Crystal record: Nb3W2Mo2 (Fmm2)

The starting structure is that of Mo (Im-3m), with 3/7 of the Mo replaced by Nb and 2/7 of the Mo replaced by W in one ordered arrangement.

Method
Structure relaxed by r2SCAN in the program VASP. Relaxed separately: PBEsol (Quantum ESPRESSO) and the machine-learned potential PET-OMat-S.

Computing times, on virtual CPUs of a shared Intel Xeon server
Method | k-points | One run
r2SCAN (VASP) | 14×14×14 | not given
PBEsol (Quantum ESPRESSO) | 14×14×14 | 10 min on 16 CPUs
LAK (VASP) | 14×14×14 | not given
PET-OMat-S | n/a | under 1 s on 1 CPU
One run is the wall time to compute the 7-atom cell from scratch, at fixed geometry with those k-points, plus any analysis of its bands, orbitals and charges, which differs between methods.

The density of states is a broadened average over interpolated bands, and can be 20% or more from the value at the Fermi level itself.

Structure
The crystal is orthorhombic (Fmm2). Its primitive cell in POSCAR format:
Nb3W2Mo2
1.0
0.9327 -2.6166 0
2.7778 0.001 0
-0.9226 -1.3088 16.0514
Nb Mo W
3 2 2
Direct
0.8613 0.1387 0.2774
0.2854 0.7146 0.4292
0.7095 0.2905 0.581
0.1386 0.8614 0.7229
0.5705 0.4295 0.8589
0.0017 0.9983 0.9965
0.433 0.567 0.134

Properties
Formation energy (eV/atom): r2SCAN gives −0.030, PBEsol gives −0.034, PET-OMat-S gives −0.021
Volume per atom (Å³): r2SCAN gives 16.67, PBEsol gives 16.26, PET-OMat-S gives 16.92
Bulk modulus (GPa): PET-OMat-S gives 220
Density of states at E_F (states/eV per atom): r2SCAN gives 0.64, PBEsol gives 0.65

It has no band gap in r2SCAN, and the states at the Fermi level are mainly Nb d and Mo d.

Stability
At 0 K, PET-OMat-S finds no imaginary vibration in a supercell of 28 atoms.